Tetragonal InSnP from first principles

InSnP was modelled from InSnBi (I4mm) by replacing Bi by P.

VASP relaxed the cell in PBEsol, with PBE PAW potentials (P, In_d, Sn_d), a 450 eV cutoff, Gaussian smearing of 0.1 eV. That geometry also served for the hybrid HSE06 (VASP). A copy was also relaxed with the machine-learned potential PET-OMat-S and r2SCAN (VASP).

Computing times, on virtual CPUs of a shared Intel Xeon server
Method | k-points | One run
PBEsol (VASP) | 10×10×10 | 38 s on 1 CPU
r2SCAN (VASP) | 10×10×10 | 84 s on 1 CPU
SCAN+rVV10 (VASP) | 10×10×10 | 1.9 min on 1 CPU
HSE06 (VASP) | 10×10×10 | 7.8 min on 16 CPUs
RPA@r2SCAN (VASP) | n/a | 54 min on 8 CPUs
PET-OMat-S | n/a | under 1 s on 1 CPU
One run is the wall time to compute the 3-atom cell from scratch, at fixed geometry with those k-points, plus any analysis of its bands, orbitals and charges, which differs between methods. HSE06 (VASP) takes its exact exchange from every second k-point along each axis. The RPA's time for a cell covers about twenty starts of its program, on the primitive cell and several k-meshes, which count as one run.

A machine-learned potential finds that this structure, once disturbed, distorts and gains at least 144 meV per atom. PBEsol: This metal's shear constants change too much with the k-mesh or smearing to give. The formation energy's elemental references include orthorhombic P. The Fermi velocity is from interpolated bands, which at times puts it 10 to 20% too low. HSE06 tends to make a metal's bands too wide and its moments too large, so a GGA is often nearer to measurement. The density of states is a broadened average over interpolated bands, and can be 20% or more from the value at the Fermi level itself.

data_InSnP
_symmetry_space_group_name_H-M 'I4mm'
_symmetry_Int_Tables_number 107
_cell_length_a 3.463
_cell_length_b 3.463
_cell_length_c 11.098
_cell_angle_alpha 90
_cell_angle_beta 90
_cell_angle_gamma 90
loop_
_atom_site_label
_atom_site_fract_x
_atom_site_fract_y
_atom_site_fract_z
In1 0 0 0.9763
Sn1 0 0 0.6895
P1 0 0 0.3183

Property | PBEsol | HSE06 | PET-OMat-S | r2SCAN
Formation energy (eV/atom) | 0.096 | n/a | 0.131 | 0.208
Volume per atom (Å³) | 22.18 | n/a | 24.34 | 23.53
Bulk modulus (GPa) | 47 | n/a | n/a | n/a
Density of states at E_F (states/eV per atom) | 0.46 | 0.37 | n/a | 0.45
Mean Fermi velocity (10⁵ m/s) | 9.6 | 11.4 | n/a | 9.3

It has no band gap in PBEsol. It has none in HSE06 either.

At 0 K, PBEsol finds no imaginary vibration at the zone centre, though r2SCAN finds it unstable, with imaginary vibration at the zone centre (down to 33i cm⁻¹). In PBEsol it is unstable against its elements. The RPA's numerical error is about 5 meV per atom in a crystal with a clear gap and 15 in one without, or at times three times that, so it doesn't resolve smaller differences. In RPA@r2SCAN (VASP), at the PBEsol geometry and so with some strain energy, this crystal's formation energy from the elements is 0.148 eV/atom.